Crystal record: TlNaAg2Se2 (P-3m1)

TlNaAg2Se2 was built from KNaAg2Se2 (P-3m1) by replacing K by Tl.

How was it computed?
The geometry is from HSE06 (VASP, 450 eV cutoff) under symmetry constraints. Values from r2SCAN (VASP) and the machine-learned potential PET-MAD-S 1.6 follow a separate relaxation.

Computing times, on virtual CPUs of a shared Intel Xeon server
Method | k-points | One run
HSE06 (VASP) | 4×4×2 | not given
r2SCAN (VASP) | 7×7×3 | not given
SCAN (GPAW) | 7×7×3 | 1.7 min on 2 CPUs
LMBJ (VASP) | 7×7×3 | not given
TPSSh (VASP) | 4×4×2 | not given
PET-MAD-S 1.6 | n/a | under 1 s on 1 CPU
One run is the wall time to compute the 6-atom cell from scratch, at fixed geometry with those k-points, plus any analysis of its bands, orbitals and charges, which differs between methods. Semilocal runs correct the energies, forces and stresses of HSE06 (VASP) for a coarse k-mesh, and a single run's time leaves them out.

Spin-orbit coupling is left out of the properties listed below, though the crystal holds Tl. The HSE06 k-mesh is coarse, which can put its gap about 0.05 eV off.

Where are the atoms?
data_TlNaAg2Se2
_symmetry_space_group_name_H-M 'P-3m1'
_symmetry_Int_Tables_number 164
_cell_length_a 4.525
_cell_length_b 4.525
_cell_length_c 8.449
_cell_angle_alpha 90
_cell_angle_beta 90
_cell_angle_gamma 120
loop_
_atom_site_label
_atom_site_fract_x
_atom_site_fract_y
_atom_site_fract_z
Na1 0 0 0.5
Tl1 0 0 0
Se1 0.6667 0.3333 0.2756
Ag1 0.3333 0.6667 0.2671

What does the calculation predict?
Band gap (eV): HSE06 gives 0.70, r2SCAN gives 0.24
Formation energy (eV/atom): HSE06 gives −0.508, r2SCAN gives −0.511, PET-MAD-S 1.6 gives −0.521
Volume per atom (Å³): HSE06 gives 24.97, r2SCAN gives 24.32, PET-MAD-S 1.6 gives 24.47
Bulk modulus (GPa): PET-MAD-S 1.6 gives 35

In HSE06 the valence edge is mainly Se p and Ag d; the conduction edge is mainly Ag s and Se s. PBEsol+D3(BJ) in the program GPAW disagrees on the volume per atom, giving 21.42 Å³.

What is known of its stability?
At 0 K, PBEsol in the program VASP finds no imaginary vibration at the zone centre, though PET-MAD-S 1.6 finds a vibration that is very soft or unstable.